Relaxed structures: BeZn3S4

In BeZn3S4, a fraction x of the Zn atoms was replaced by Mg. Every composition used one cell of 16 atoms with 6 of these sites, and the atoms and the lattice relaxed.

BeZn3S4 (started in Fmm2), relaxed in PBEsol (VASP) (doubtful: it relaxed to a cell whose proportions differ from the given one's by over 8%):
{"group": "I-42m", "cell": {"a": 5.231, "c": 10.424}, "sites": [["Be", "2b", 0, 0, 0.5], ["S", "8i", 0.2326, 0.2326, 0.6178], ["Zn", "2a", 0, 0, 0], ["Zn", "4d", 0, 0.5, 0.25]]}

Be2MgZn5S8 (Amm2), relaxed in PBEsol (VASP) (doubtful: it relaxed to a cell whose proportions differ from the given one's by over 8%):
{"group": "Amm2", "cell": {"a": 7.485, "b": 7.48, "c": 10.398}, "sites": [["Be", "2a", 0, 0, 0.5019], ["Be", "2b", 0.5, 0, 0.9983], ["Mg", "2a", 0, 0, 0.9995], ["S", "4c", 0.2326, 0, 0.3826], ["S", "4c", 0.2754, 0, 0.8786], ["S", "4d", 0, 0.2259, 0.6226], ["S", "4e", 0.5, 0.2315, 0.1164], ["Zn", "2b", 0.5, 0, 0.5001], ["Zn", "8f", 0.2527, 0.2494, 0.25]]}

BeMg2ZnS4 (started in C2), relaxed in PBEsol (VASP) (doubtful: it relaxed to a cell whose proportions differ from the given one's by over 8%):
{"group": "I-4", "cell": {"a": 5.423, "c": 10.52}, "sites": [["Be", "2a", 0, 0, 0], ["Mg", "2b", 0, 0, 0.5], ["Mg", "2d", 0, 0.5, 0.75], ["S", "8g", 0.2162, 0.2329, 0.1176], ["Zn", "2c", 0, 0.5, 0.25]]}
